CuAgB2C8N8 (F-43m)

CuAgB2C8N8 was modelled from CuBC4N4 (P-43m) by replacing 50% of the Cu by Ag in an ordered pattern.

Method
Structure relaxed by HSE06 in the program VASP. Also run on that structure: G0W0@r2SCAN (VASP).

Computing times, on virtual CPUs of a shared Intel Xeon server
Method | k-points | One run
HSE06 (VASP) | 2×2×2 | 5 min on 6 CPUs
r2SCAN (VASP) | 4×4×4 | 4.3 min on 4 CPUs
SCAN+rVV10 (VASP) | 4×4×4 | 6.5 min on 16 CPUs
revTPSS (VASP) | 4×4×4 | 4.7 min on 6 CPUs
B1WC (VASP) | 2×2×2 | 81 s on 8 CPUs
G0W0@r2SCAN (VASP) | 3×3×3 | 44 min on 16 CPUs
evGW0@PBEsol (VASP) | 2×2×2 | 49 min on 16 CPUs
G0W0+BSE (VASP) | 4×4×4 | 20 min on 16 CPUs
One run is the wall time to compute the 20-atom cell from scratch, at fixed geometry with those k-points, plus any analysis of its bands, orbitals and charges, which differs between methods. Semilocal runs correct the energies, forces and stresses of HSE06 (VASP) for a coarse k-mesh, and a single run's time leaves them out. The time of a method with +BSE in its name includes its semilocal bands and screening, but not the run whose gap it borrows.

A machine-learned potential finds that this structure, once disturbed, distorts and gains at least 6 meV per atom. The G0W0@r2SCAN gap is rough, as its basis and k-mesh aren't fully converged. The formation energy's elemental references include diamond-cubic C. Optical values are for the mean permittivity over polarisations, from direct transitions, broadened by 0.1 eV or more, and lack excitons, local fields and phonons. They have a k-mesh of their own, which can leave them a few per cent off. For G0W0@r2SCAN they come from the transitions of r2SCAN, all moved by the difference between the direct gaps, which can jump by a few tenths of an eV where that gap changes its k-point or its bands. For HSE06 they come from its own bands, often on a coarser mesh. The onset of absorption is not the band gap. In tests on known crystals, it was typically 23% too low in PBEsol and 8% too low in r2SCAN, but 9% too high with the hybrid HSE06. The HSE06 k-mesh is coarse, which can put its gap about 0.05 eV off.

Properties
Property | Method and value
Band gap (eV) | HSE06 gives 4.80, G0W0@r2SCAN gives 5.17
Formation energy (eV/atom) | HSE06 gives 0.252
Volume per atom (Å³) | HSE06 gives 17.71
Onset of strong absorption (10 per μm), in eV | HSE06 gives 4.88, G0W0@r2SCAN gives 5.16

In HSE06 the gap is indirect; the valence edge is mainly Cu d. The self-consistent evGW0@PBEsol in the program VASP gives a band gap of 5.93 eV. WC in the program Quantum ESPRESSO disagrees on the band gap, giving 3.15 eV. PBEsol in the program VASP disagrees on the onset of strong absorption (10 per μm), giving 3.25 eV. Excitons were added by the Bethe-Salpeter equation (G0W0+BSE, in VASP), on PBEsol bands moved rigidly to the gap of G0W0@r2SCAN. A supercell's folded zone can make an indirect gap and its exciton count as direct. In tests, such excitons' binding energies lay up to 35% above those of published calculations. The ions are held still. In a polar crystal their screening weakens the real binding, at times severalfold if it is well under 1 eV. The equation's k-mesh and limited bands can put its refractive index 5% off, or 10% near the absorption edge. Too narrow a borrowed gap puts the excitons too low by as much, and an index too high. In G0W0+BSE, the lowest direct exciton's binding energy is 1.73 eV, the lowest bright exciton's energy is 3.54 eV, the onset of strong absorption is 3.53 eV and the mean refractive index at 589 nm is 1.76. The binding energy counts from the smallest direct gap, and that exciton is dark or weak.

Stability
At 0 K, PBEsol in the program VASP finds it unstable, with imaginary vibration at the zone centre (down to 78i cm⁻¹). In HSE06 it is unstable against its elements.

Structure
{"space_group": "F-43m (No. 216)", "abc_angstrom": [11.231, 11.231, 11.231], "angles": [90, 90, 90], "sites": [["B", "4d", 0.25, 0.25, 0.75], ["B", "4c", 0.25, 0.25, 0.25], ["C", "16e", 0.1699, 0.1699, 0.8301], ["C", "16e", 0.1672, 0.1672, 0.3328], ["N", "16e", 0.111, 0.111, 0.889], ["N", "16e", 0.1077, 0.1077, 0.3923], ["Ag", "4a", 0, 0, 0], ["Cu", "4b", 0, 0, 0.5]]}